Relaxed structures: AuCuSn8

The amount of Sb in AuCuSn8 was varied, by putting it in place of one Sn atom (site 2 of 2) in cells of 30 and 10 atoms. In each cell the atoms and the lattice relaxed.

Sb substituting for Sn (site 2 of 2) in AuCuSn8 (C222), 4.17% Sb, relaxed in PBEsol:
30
Lattice="6.4556 -0.0152 -6.4076 -3.2344 -5.843 -6.4278 -3.2252 5.7977 -6.3908" pbc="T T T"
Sn 1.022 -1.669 -17.156
Sn -1.029 -1.675 -14.876
Sb 0.988 1.396 -14.872
Sn 2.106 -1.643 -13.863
Sn -2.135 1.334 -13.863
Cu 0 -0.126 -12.837
Cu 3.234 5.684 -12.785
Sn -2.114 -1.602 -11.768
Sn -4.361 1.346 -11.783
Sn 2.121 1.361 -11.771
Sn 1.124 4.211 -11.761
Sn 2.191 -4.427 -10.779
Sn 1.028 -1.61 -10.757
Sn -1.028 1.383 -10.762
Au -3.249 -0.102 -9.606
Au 3.23 -0.132 -9.604
Au 0.008 5.689 -9.601
Sn -2.21 -4.438 -8.492
Sn -1.036 -1.617 -8.472
Sn 1.021 1.38 -8.473
Sn 4.344 1.356 -7.453
Sn 2.111 -1.621 -7.448
Sn -2.095 1.367 -7.445
Sn -1.109 4.227 -7.417
Cu 0.011 -0.114 -6.407
Sn -2.102 -1.594 -5.369
Sn 2.104 1.376 -5.371
Sn 1.032 -1.618 -4.355
Sn -1.021 1.396 -4.348
Sn -1.011 -1.6 -2.077

Sb substituting for Sn (site 2 of 2) in AuCuSn8 (C222), 12.5% Sb, relaxed in PBEsol:
10
Lattice="6.3998 0.0027 0.01 0.0091 -0.1498 6.4436 -3.2036 -5.864 0.1346" pbc="T T T"
Cu -0.006 -0.094 0.002
Sn 4.3 -1.596 1.022
Sn -1.131 -4.49 1.208
Sn 1.053 -1.672 2.04
Sn 2.192 -4.488 2.258
Au 3.213 -0.158 3.242
Sn 5.396 -1.692 4.326
Sb -2.178 -4.502 4.537
Sn 2.08 -1.753 5.374
Sn 1.105 -4.614 5.593
